Crystal record: Cu2AlBO4 (I-4)

This crystal was derived from Ag2AlBO4 (I-4) by replacing Ag by Cu.

Method
VASP relaxed the cell in r2SCAN, with PBE PAW potentials (B, O, Al, Cu), a 520 eV cutoff, Gaussian smearing of 0.1 eV. That geometry also served for the hybrid HSE06 (VASP). A copy was also relaxed with PBEsol (GPAW).

Computing times, on virtual CPUs of a shared Intel Xeon server
Method | k-points | One run
r2SCAN (VASP) | 10×10×10 | not given
r2SCAN (GPAW) | 10×10×10 | 8.3 min on 8 CPUs
PBEsol (GPAW) | 10×10×10 | 4.1 min on 4 CPUs
TPSS (VASP) | 10×10×10 | not given
SCAN0 (VASP) | 6×6×6 | not given
HSE06 (VASP) | 6×6×6 | not given
RPA@r2SCAN (VASP) | n/a | not given
One run is the wall time to compute the 8-atom cell from scratch, at fixed geometry with those k-points, plus any analysis of its bands, orbitals and charges, which differs between methods. The RPA's time for a cell covers about twenty starts of its program, on the primitive cell and several k-meshes, which count as one run.

Properties
Band gap (eV): r2SCAN gives 0.52, HSE06 gives 2.15, PBEsol gives 0.15
Formation energy (eV/atom): r2SCAN gives −1.908, PBEsol gives −1.716
Volume per atom (Å³): r2SCAN gives 9.44, PBEsol gives 9.41
Harmonic-mean electron mass (m_e): r2SCAN gives 0.423

In r2SCAN the gap is indirect; the valence edge is mainly Cu d; the conduction edge is mainly Cu s and O s. SCAN0 typically makes a semiconductor's gap 0.7 eV too wide. The hybrid SCAN0 in the program VASP disagrees on the band gap, giving 3.13 eV. Local-orbital vdW-DF2 in the program SIESTA disagrees on the volume per atom, giving 10.37 Å³.

Stability
At 0 K, the machine-learned potential SevenNet-l3i5 finds it unstable, with imaginary vibration at the zone centre (down to 46i cm⁻¹). The RPA's numerical error is about 5 meV per atom in a crystal with a clear gap and 15 in one without, or at times three times that, so it doesn't resolve smaller differences. In RPA@r2SCAN (VASP), at the r2SCAN geometry, this crystal's formation energy from the elements is −1.970 eV/atom.

Structure
The crystal is tetragonal, I-4 (No. 82), with a = 4.421 Å, c = 7.727 Å. Its sites are B 2c (0, 1/2, 1/4); O 8g (0.158, 0.278, 0.362); Al 2b (0, 0, 1/2); Cu 2a (0, 0, 0), 2d (1/2, 0, 1/4). Al has 4 O at 1.77 Å; Cu has 4 O at 2.09 to 2.13 Å; B has 4 O at 1.48 Å.